Crystal record: KBiZrTiO6 (Cm)

KBiZrTiO6 was built from NaBiTi2O6 (P4/mmm; itself made from SrTiO3 by substitution) by relaxing it anew from a structure of space group C2/m, then replacing 50% of the Ti by Zr in an ordered pattern, then replacing Na by K.

We optimised the atoms and lattice with plane-wave PBE in VASP, keeping the symmetry. We then ran the hybrid PBE0 (VASP) on the result. For comparison we relaxed it with the machine-learned potential MACE-MPA-0.

Computing times, on virtual CPUs of a shared server
Method | k-points | One run
PBE (VASP) | 5×5×5 | 6.6 min on 1 CPU
r2SCAN (VASP) | 5×5×5 | 3.8 min on 4 CPUs
PBE0 (VASP) | 3×3×3 | 11 min on 8 CPUs
MACE-MPA-0 | n/a | under 1 s on 1 CPU
One run is the wall time to compute the 10-atom cell from scratch, at fixed geometry with those k-points, plus any analysis of its bands, orbitals and charges, which differs between methods.

An atom moved by 0.9 Å as the cell relaxed, so its bonds may not be those that it was built with. The PBE0 k-mesh misses a band edge, which was reached by a step of 0.38 eV along the PBE bands. Spin-orbit coupling is left out of the properties listed below, though the crystal holds Bi.

Property | PBE | PBE0 | MACE-MPA-0
Band gap (eV) | 3.06 | 5.03 | n/a
Formation energy (eV/atom) | −2.494 | n/a | −2.608
Volume per atom (Å³) | 17.54 | n/a | 17.78
Bulk modulus (GPa) | n/a | n/a | 62

In PBE the gap is indirect; the valence edge is mainly O p; the conduction edge is mainly Ti d and Bi p.

At 0 K, MACE-MPA-0 finds no imaginary vibration in a supercell of 80 atoms.

data_KBiZrTiO6
_symmetry_space_group_name_H-M 'Cm'
_symmetry_Int_Tables_number 8
_cell_length_a 11.21
_cell_length_b 5.668
_cell_length_c 6.057
_cell_angle_alpha 90
_cell_angle_beta 114.3
_cell_angle_gamma 90
loop_
_atom_site_label
_atom_site_fract_x
_atom_site_fract_y
_atom_site_fract_z
O1 0.1677 0 0.8674
O2 0.8555 0 0.237
O3 0.3719 0.2583 0.6851
O4 0.1416 0.2503 0.3379
K1 0.4288 0 0.3115
Zr1 0.2302 0 0.6125
Ti1 0.7765 0 0.4284
Bi1 0.0142 0 0.9973